Relaxed structures: MgGaAlO4

In MgGaAlO4, a fraction x of the Mg atoms was replaced by Zn. Every composition used one cell of 14 atoms with 2 of these sites, and the atoms and the lattice relaxed.

MgGaAlO4 (Imma), relaxed in PBEsol (VASP):
{"group": "Imma", "cell": {"a": 5.78, "b": 5.858, "c": 8.255}, "sites": [["Al", "4d", 0.25, 0.25, 0.75], ["Ga", "4b", 0, 0, 0.5], ["Mg", "4e", 0, 0.25, 0.1257], ["O", "8h", 0, 0.0297, 0.7422], ["O", "8i", 0.231, 0.25, 0.5174]]}

MgZnGa2Al2O8 (Imm2), relaxed in PBEsol (VASP):
{"group": "Imm2", "cell": {"a": 5.777, "b": 5.854, "c": 8.249}, "sites": [["Al", "4c", 0.2483, 0.5, 0.7492], ["Ga", "4d", 0, 0.2511, 0.5006], ["Mg", "2a", 0, 0, 0.8739], ["O", "4c", 0.2303, 0, 0.4823], ["O", "4c", 0.231, 0.5, 0.5173], ["O", "4d", 0, 0.2194, 0.2582], ["O", "4d", 0, 0.28, 0.7421], ["Zn", "2b", 0, 0.5, 0.1265]]}

MgZnGa2Al2O8 (Imm2), relaxed in LDA (CP2K):
{"group": "Imm2", "cell": {"a": 5.729, "b": 5.817, "c": 8.189}, "sites": [["Al", "4c", 0.2483, 0.5, 0.7492], ["Ga", "4d", 0, 0.2511, 0.5006], ["Mg", "2a", 0, 0, 0.8736], ["O", "4c", 0.2306, 0.5, 0.5182], ["O", "4c", 0.231, 0, 0.482], ["O", "4d", 0, 0.2191, 0.2579], ["O", "4d", 0, 0.2814, 0.7419], ["Zn", "2b", 0, 0.5, 0.1267]]}

ZnGaAlO4 (Imma), relaxed in LDA (CP2K):
{"group": "Imma", "cell": {"a": 5.72, "b": 5.804, "c": 8.174}, "sites": [["Al", "4d", 0.25, 0.25, 0.75], ["Ga", "4b", 0, 0, 0.5], ["O", "8h", 0, 0.0312, 0.7421], ["O", "8i", 0.2311, 0.25, 0.518], ["Zn", "4e", 0, 0.25, 0.127]]}
